Relaxed structures: Ca3RhZn3

In Ca3RhZn3, one Zn atom in 12 (3-fold site) was replaced by Al, Cu or Ga. All runs used one cell of 28 atoms, in which the atoms and the lattice relaxed.

Ca3RhZn3 (P-1), relaxed in r2SCAN:
{"group": "P-1", "cell": {"a": 4.19, "b": 5.8, "c": 14.634, "alpha": 83.39, "beta": 81.8, "gamma": 68.88}, "sites": [["Ca", "2i", 0.0224, 0.3421, 0.6117], ["Ca", "2i", 0.1123, 0.6981, 0.0781], ["Ca", "2i", 0.2509, 0.7398, 0.7568], ["Rh", "2i", 0.2763, 0.0676, 0.381], ["Zn", "2i", 0.3247, 0.8124, 0.537], ["Zn", "2i", 0.4036, 0.1139, 0.0776], ["Zn", "2i", 0.4552, 0.8588, 0.2332]]}

Al substituting for Zn (3-fold site) in Ca3RhZn3 (P-1), 1 in 12, relaxed in r2SCAN:
28
Lattice="-5.4393 -2.0832 -0.0024 -5.4438 6.2614 0.0029 -1.0606 2.0774 -14.4638" pbc="T T T"
Zn -5.799 2.081 -13.342
Ca -2.613 2.078 -13.325
Ca -8.061 4.164 -13.341
Zn -5.805 6.256 -13.345
Zn -7.026 2.074 -11.082
Zn -7.025 6.256 -11.085
Ca -4.848 4.159 -10.982
Ca -10.27 6.264 -10.975
Rh -5.705 2.108 -8.93
Ca -8.025 4.171 -8.896
Rh -5.711 6.225 -8.93
Ca -2.536 2.077 -8.841
Zn -4.987 -0.005 -7.76
Al -5.11 4.166 -7.76
Zn -6.976 2.09 -6.698
Zn -6.958 6.26 -6.69
Ca -3.974 2.071 -5.599
Ca -9.416 4.194 -5.603
Rh -6.202 0.004 -5.503
Rh -6.177 4.174 -5.522
Ca -1.652 0.015 -3.509
Ca -7.096 2.075 -3.512
Zn -4.903 0.006 -3.369
Zn -4.894 4.176 -3.371
Zn -6.13 -0.009 -1.118
Ca -3.874 2.086 -1.13
Ca -9.305 4.182 -1.133
Zn -6.133 4.181 -1.135

Al substituting for Zn (3-fold site) in Ca3RhZn3 (P-1), 1 in 12, relaxed in PBEsol:
28
Lattice="-5.3782 -2.0613 -0.0037 -5.3797 6.1879 0.0014 -1.0515 2.0535 -14.3584" pbc="T T T"
Zn -5.728 6.184 -13.253
Zn -5.726 2.053 -13.249
Ca -2.592 2.052 -13.23
Ca -7.975 4.115 -13.246
Zn -6.975 2.051 -11.013
Zn -6.971 6.183 -11.018
Ca -4.794 4.111 -10.904
Ca -10.158 6.189 -10.894
Rh -5.637 2.08 -8.885
Rh -5.64 6.155 -8.888
Ca -2.504 2.052 -8.78
Ca -7.928 4.125 -8.829
Zn -4.904 -0.007 -7.692
Al -5.016 4.118 -7.694
Zn -6.936 2.062 -6.664
Zn -6.906 6.187 -6.655
Ca -3.931 2.042 -5.557
Ca -9.309 4.143 -5.56
Rh -6.116 4.121 -5.467
Rh -6.142 0.003 -5.447
Ca -1.63 0.012 -3.484
Ca -7.012 2.049 -3.488
Zn -4.821 0.003 -3.334
Zn -4.812 4.124 -3.339
Zn -6.074 -0.01 -1.108
Ca -3.826 2.062 -1.121
Ca -9.194 4.131 -1.127
Zn -6.073 4.132 -1.124

Al substituting for Zn (3-fold site) in Ca3RhZn3 (P-1), 1 in 12, relaxed in HSE06:
28
Lattice="-5.5286 -2.0815 -0.019 -5.5368 6.2658 -0.0145 -1.1238 2.08 -14.7243" pbc="T T T"
Zn -5.931 2.081 -13.585
Ca -2.714 2.076 -13.557
Ca -8.248 4.172 -13.59
Zn -5.939 6.267 -13.588
Zn -7.185 2.08 -11.274
Zn -7.189 6.256 -11.27
Ca -4.968 4.166 -11.153
Ca -10.488 6.266 -11.16
Rh -5.831 2.13 -9.11
Ca -8.196 4.169 -9.069
Rh -5.841 6.209 -9.104
Ca -2.622 2.086 -9.012
Zn -5.153 -0.001 -7.905
Al -5.269 4.168 -7.914
Zn -7.066 2.082 -6.844
Zn -7.067 6.28 -6.84
Ca -4.061 2.082 -5.723
Ca -9.596 4.195 -5.748
Rh -6.275 4.184 -5.658
Rh -6.309 0.006 -5.595
Ca -1.682 0.018 -3.619
Ca -7.214 2.081 -3.638
Zn -4.976 0.009 -3.463
Zn -4.978 4.185 -3.482
Zn -6.236 -0.006 -1.164
Ca -3.923 2.093 -1.169
Ca -9.447 4.185 -1.191
Zn -6.242 4.183 -1.187

Cu substituting for Zn (3-fold site) in Ca3RhZn3 (P-1), 1 in 12, relaxed in r2SCAN:
28
Lattice="-5.4121 -2.0876 -0.0049 -5.4062 6.2473 -0.0024 -1.0608 2.0786 -14.4808" pbc="T T T"
Zn -5.764 2.083 -13.365
Ca -2.613 2.079 -13.354
Ca -8.025 4.153 -13.353
Zn -5.763 6.239 -13.353
Zn -7 2.071 -11.127
Zn -7.005 6.233 -11.116
Ca -10.216 6.231 -10.969
Ca -4.808 4.158 -10.931
Rh -5.71 2.064 -9.015
Rh -5.712 6.251 -9.007
Ca -2.505 2.094 -8.855
Ca -7.923 4.135 -8.861
Zn -4.993 -0.009 -7.794
Cu -5.115 4.158 -7.75
Zn -6.817 2.104 -6.722
Zn -6.853 6.223 -6.725
Ca -3.95 2.119 -5.645
Ca -9.371 4.13 -5.644
Rh -6.169 -0.006 -5.517
Rh -6.183 4.166 -5.443
Ca -1.669 0.007 -3.524
Ca -7.067 2.079 -3.522
Zn -4.877 0.005 -3.391
Zn -4.876 4.168 -3.343
Zn -6.106 -0.005 -1.138
Ca -3.849 2.08 -1.129
Ca -9.26 4.165 -1.132
Zn -6.109 4.158 -1.109

Cu substituting for Zn (3-fold site) in Ca3RhZn3 (P-1), 1 in 12, relaxed in PBEsol:
28
Lattice="-5.3547 -2.0549 -0.0094 -5.3497 6.1513 -0.0066 -1.0616 2.0459 -14.4186" pbc="T T T"
Ca -2.603 2.046 -13.299
Zn -5.705 2.052 -13.314
Ca -7.958 4.088 -13.303
Zn -5.705 6.141 -13.302
Zn -6.969 2.039 -11.097
Zn -6.976 6.14 -11.083
Ca -4.777 4.096 -10.889
Ca -10.126 6.137 -10.929
Rh -5.66 2.033 -9.003
Rh -5.664 6.156 -8.992
Ca -2.496 2.066 -8.817
Ca -7.857 4.069 -8.83
Zn -4.927 -0.008 -7.749
Cu -5.049 4.094 -7.712
Zn -6.764 2.073 -6.709
Zn -6.808 6.125 -6.714
Ca -3.907 2.087 -5.623
Ca -9.272 4.065 -5.629
Rh -6.105 -0.008 -5.474
Rh -6.116 4.103 -5.403
Ca -1.645 0.006 -3.51
Ca -6.985 2.046 -3.512
Zn -4.793 0.002 -3.368
Zn -4.792 4.106 -3.32
Zn -6.052 -0.005 -1.135
Ca -3.803 2.048 -1.126
Ca -9.157 4.102 -1.132
Zn -6.055 4.096 -1.107

Cu substituting for Zn (3-fold site) in Ca3RhZn3 (P-1), 1 in 12, relaxed in HSE06:
28
Lattice="-5.5113 -2.0869 -0.0192 -5.5025 6.2381 -0.015 -1.1164 2.0727 -14.7569" pbc="T T T"
Zn -5.896 2.085 -13.623
Ca -2.714 2.075 -13.609
Ca -8.227 4.141 -13.62
Zn -5.896 6.221 -13.61
Zn -7.185 2.063 -11.339
Zn -7.191 6.222 -11.327
Ca -10.45 6.216 -11.156
Ca -4.939 4.15 -11.094
Rh -5.878 2.047 -9.221
Rh -5.876 6.252 -9.214
Ca -2.578 2.085 -9.027
Ca -8.074 4.129 -9.037
Zn -5.15 -0.014 -7.941
Cu -5.214 4.151 -7.903
Zn -6.916 2.102 -6.875
Zn -6.94 6.209 -6.877
Ca -4.034 2.115 -5.76
Ca -9.549 4.123 -5.772
Rh -6.273 -0.008 -5.621
Rh -6.287 4.156 -5.543
Ca -1.692 0.005 -3.638
Ca -7.19 2.076 -3.649
Zn -4.949 0.003 -3.491
Zn -4.949 4.161 -3.439
Zn -6.228 -0.009 -1.186
Ca -3.905 2.074 -1.171
Zn -6.23 4.147 -1.154
Ca -9.415 4.157 -1.179

Ga substituting for Zn (3-fold site) in Ca3RhZn3 (P-1), 1 in 12, relaxed in r2SCAN:
28
Lattice="-5.4079 -2.1045 0.0378 -5.4111 6.3218 0.0447 -0.9459 2.0948 -14.356" pbc="T T T"
Zn -5.657 2.097 -13.198
Ca -2.484 2.092 -13.213
Ca -7.895 4.206 -13.185
Zn -5.661 6.316 -13.202
Zn -6.857 2.093 -10.935
Zn -6.863 6.316 -10.935
Ca -4.7 4.21 -10.849
Ca -10.105 6.31 -10.792
Rh -5.595 2.131 -8.774
Ca -2.424 2.098 -8.753
Rh -5.606 6.284 -8.767
Ca -7.823 4.209 -8.714
Zn -4.845 -0.006 -7.676
Ga -4.808 4.208 -7.687
Zn -6.979 2.089 -6.59
Zn -6.971 6.335 -6.58
Ca -3.962 2.094 -5.558
Rh -6.15 -0.001 -5.46
Ca -9.368 4.224 -5.519
Rh -6.134 4.212 -5.524
Ca -1.649 0.008 -3.486
Ca -7.063 2.097 -3.45
Zn -4.903 4.21 -3.352
Zn -4.888 0.005 -3.319
Zn -6.097 -0.005 -1.066
Ca -3.86 2.111 -1.099
Ca -9.264 4.214 -1.058
Zn -6.097 4.215 -1.088

Ga substituting for Zn (3-fold site) in Ca3RhZn3 (P-1), 1 in 12, relaxed in PBEsol:
28
Lattice="-5.3467 -2.0838 0.0362 -5.3474 6.253 0.0431 -0.938 2.0721 -14.2409" pbc="T T T"
Zn -5.586 2.072 -13.097
Ca -2.464 2.069 -13.106
Ca -7.812 4.159 -13.08
Zn -5.587 6.247 -13.101
Zn -6.811 2.072 -10.859
Zn -6.812 6.247 -10.86
Ca -4.653 4.163 -10.76
Ca -9.996 6.242 -10.703
Rh -5.526 2.105 -8.72
Ca -2.389 2.074 -8.686
Ca -7.733 4.165 -8.651
Rh -5.533 6.219 -8.716
Zn -4.752 -0.007 -7.605
Ga -4.73 4.162 -7.611
Zn -6.934 2.066 -6.552
Zn -6.923 6.262 -6.542
Ca -3.919 2.067 -5.509
Ca -9.264 4.177 -5.472
Rh -6.073 4.163 -5.461
Rh -6.091 -0.003 -5.406
Ca -1.625 0.005 -3.462
Ca -6.977 2.072 -3.427
Zn -4.805 0.001 -3.285
Zn -4.816 4.162 -3.314
Zn -6.039 -0.007 -1.057
Ca -3.811 2.087 -1.092
Ca -9.152 4.167 -1.054
Zn -6.036 4.17 -1.076

Ga substituting for Zn (3-fold site) in Ca3RhZn3 (P-1), 1 in 12, relaxed in HSE06:
28
Lattice="-5.5149 -2.087 0.0026 -5.5245 6.2856 0.0088 -1.0627 2.0837 -14.6861" pbc="T T T"
Zn -5.859 2.085 -13.527
Ca -2.651 2.08 -13.518
Ca -8.167 4.186 -13.528
Zn -5.867 6.287 -13.529
Zn -7.111 2.082 -11.217
Zn -7.121 6.278 -11.212
Ca -4.9 4.186 -11.086
Ca -10.415 6.276 -11.07
Rh -5.793 2.127 -9.058
Ca -2.568 2.089 -8.976
Ca -8.08 4.182 -8.973
Rh -5.807 6.239 -9.048
Zn -5.097 -0.002 -7.868
Ga -5.078 4.182 -7.88
Zn -7.06 2.077 -6.799
Zn -7.064 6.308 -6.789
Ca -4.052 2.092 -5.709
Ca -9.57 4.202 -5.708
Rh -6.279 0.005 -5.569
Rh -6.267 4.194 -5.643
Ca -1.677 0.011 -3.613
Ca -7.199 2.092 -3.612
Zn -4.982 4.193 -3.471
Zn -4.964 0.012 -3.437
Ca -3.918 2.104 -1.155
Ca -9.432 4.195 -1.152
Zn -6.229 4.193 -1.161
Zn -6.224 -0.002 -1.139
